Relaxed structures: PtNi3Al4

Biaxial strain was applied to PtNi3Al4 in the (100) plane. Positive strain is tensile. The atoms and the rest of the lattice relaxed, so that the only stress is the imposed one.

PtNi3Al4 (P4/mmm), -1% biaxial strain in the (100) plane, relaxed in PBE (VASP):
{"group": "Pmmm", "cell": {"a": 2.916, "b": 5.837, "c": 5.983}, "sites": [["Al", "4v", 0.5, 0.2597, 0.2609], ["Ni", "1c", 0, 0, 0.5], ["Ni", "1e", 0, 0.5, 0], ["Ni", "1g", 0, 0.5, 0.5], ["Pt", "1a", 0, 0, 0]]}

PtNi3Al4 (P4/mmm), +1% biaxial strain in the (100) plane, relaxed in PBE (VASP):
{"group": "Pmmm", "cell": {"a": 2.975, "b": 5.812, "c": 5.955}, "sites": [["Al", "4v", 0.5, 0.2593, 0.2604], ["Ni", "1c", 0, 0, 0.5], ["Ni", "1e", 0, 0.5, 0], ["Ni", "1g", 0, 0.5, 0.5], ["Pt", "1a", 0, 0, 0]]}

PtNi3Al4 (P4/mmm), +2% biaxial strain in the (100) plane, relaxed in PBE (VASP):
{"group": "Pmmm", "cell": {"a": 3.004, "b": 5.729, "c": 6.014}, "sites": [["Al", "4v", 0.5, 0.2585, 0.2605], ["Ni", "1c", 0, 0, 0.5], ["Ni", "1e", 0, 0.5, 0], ["Ni", "1g", 0, 0.5, 0.5], ["Pt", "1a", 0, 0, 0]]}

PtNi3Al4 (P4/mmm), +2% biaxial strain in the (100) plane, other dimensions held, relaxed in PBE (VASP):
{"group": "Pmmm", "cell": {"a": 3.004, "b": 5.896, "c": 6.014}, "sites": [["Al", "4v", 0.5, 0.259, 0.2599], ["Ni", "1c", 0, 0, 0.5], ["Ni", "1e", 0, 0.5, 0], ["Ni", "1g", 0, 0.5, 0.5], ["Pt", "1a", 0, 0, 0]]}
